Relaxed structures: Nb2MoRu9

Biaxial strain was applied to Nb2MoRu9 in the (110) plane. Positive strain is tensile. The atoms and the rest of the lattice relaxed, so that the only stress is the imposed one.

Nb2MoRu9 (P4/mmm), relaxed in PBE (Quantum ESPRESSO):
{"group": "P4/mmm", "cell": {"a": 3.873, "c": 11.657}, "sites": [["Mo", "1a", 0, 0, 0], ["Nb", "2g", 0, 0, 0.3344], ["Ru", "1c", 0.5, 0.5, 0], ["Ru", "2e", 0, 0.5, 0.5], ["Ru", "2h", 0.5, 0.5, 0.3313], ["Ru", "4i", 0, 0.5, 0.1619]]}

Nb2MoRu9 (P4/mmm), -1.5% biaxial strain in the (110) plane, relaxed in r2SCAN (VASP):
{"group": "Cmmm", "cell": {"a": 5.372, "b": 5.51, "c": 11.434}, "sites": [["Mo", "2a", 0, 0, 0], ["Nb", "4k", 0, 0, 0.3342], ["Ru", "2b", 0, 0.5, 0], ["Ru", "4f", 0.25, 0.25, 0.5], ["Ru", "4l", 0, 0.5, 0.3314], ["Ru", "8m", 0.25, 0.25, 0.1622]]}

Nb2MoRu9 (P4/mmm), -1.5% biaxial strain in the (110) plane, relaxed in PBE (Quantum ESPRESSO):
{"group": "Cmmm", "cell": {"a": 5.396, "b": 5.533, "c": 11.483}, "sites": [["Mo", "2a", 0, 0, 0], ["Nb", "4k", 0, 0, 0.3342], ["Ru", "2b", 0, 0.5, 0], ["Ru", "4f", 0.25, 0.25, 0.5], ["Ru", "4l", 0, 0.5, 0.3315], ["Ru", "8m", 0.25, 0.25, 0.1622]]}

Nb2MoRu9 (P4/mmm), -3% biaxial strain in the (110) plane, relaxed in r2SCAN (VASP):
{"group": "Cmmm", "cell": {"a": 5.29, "b": 5.579, "c": 11.26}, "sites": [["Mo", "2a", 0, 0, 0], ["Nb", "4k", 0, 0, 0.334], ["Ru", "2b", 0, 0.5, 0], ["Ru", "4f", 0.25, 0.25, 0.5], ["Ru", "4l", 0, 0.5, 0.3315], ["Ru", "8m", 0.25, 0.25, 0.1624]]}

Nb2MoRu9 (P4/mmm), -3% biaxial strain in the (110) plane, relaxed in PBE (Quantum ESPRESSO):
{"group": "Cmmm", "cell": {"a": 5.314, "b": 5.602, "c": 11.308}, "sites": [["Mo", "2a", 0, 0, 0], ["Nb", "4k", 0, 0, 0.334], ["Ru", "2b", 0, 0.5, 0], ["Ru", "4f", 0.25, 0.25, 0.5], ["Ru", "4l", 0, 0.5, 0.3316], ["Ru", "8m", 0.25, 0.25, 0.1624]]}

Nb2MoRu9 (P4/mmm), -4.5% biaxial strain in the (110) plane, relaxed in r2SCAN (VASP):
{"group": "Cmmm", "cell": {"a": 5.208, "b": 5.665, "c": 11.086}, "sites": [["Mo", "2a", 0, 0, 0], ["Nb", "4k", 0, 0, 0.334], ["Ru", "2b", 0, 0.5, 0], ["Ru", "4f", 0.25, 0.25, 0.5], ["Ru", "4l", 0, 0.5, 0.3316], ["Ru", "8m", 0.25, 0.25, 0.1625]]}

Nb2MoRu9 (P4/mmm), -4.5% biaxial strain in the (110) plane, relaxed in PBE (Quantum ESPRESSO):
{"group": "Cmmm", "cell": {"a": 5.231, "b": 5.686, "c": 11.133}, "sites": [["Mo", "2a", 0, 0, 0], ["Nb", "4k", 0, 0, 0.3339], ["Ru", "2b", 0, 0.5, 0], ["Ru", "4f", 0.25, 0.25, 0.5], ["Ru", "4l", 0, 0.5, 0.3316], ["Ru", "8m", 0.25, 0.25, 0.1625]]}

Nb2MoRu9 (P4/mmm), -4.5% biaxial strain in the (110) plane, other dimensions held, relaxed in r2SCAN (VASP):
{"group": "Cmmm", "cell": {"a": 5.208, "b": 5.454, "c": 11.086}, "sites": [["Mo", "2a", 0, 0, 0], ["Nb", "4k", 0, 0, 0.3339], ["Ru", "2b", 0, 0.5, 0], ["Ru", "4f", 0.25, 0.25, 0.5], ["Ru", "4l", 0, 0.5, 0.3317], ["Ru", "8m", 0.25, 0.25, 0.1629]]}

Nb2MoRu9 (P4/mmm), -4.5% biaxial strain in the (110) plane, other dimensions held, relaxed in PBE (Quantum ESPRESSO):
{"group": "Cmmm", "cell": {"a": 5.231, "b": 5.478, "c": 11.133}, "sites": [["Mo", "2a", 0, 0, 0], ["Nb", "4k", 0, 0, 0.3339], ["Ru", "2b", 0, 0.5, 0], ["Ru", "4f", 0.25, 0.25, 0.5], ["Ru", "4l", 0, 0.5, 0.3317], ["Ru", "8m", 0.25, 0.25, 0.1629]]}
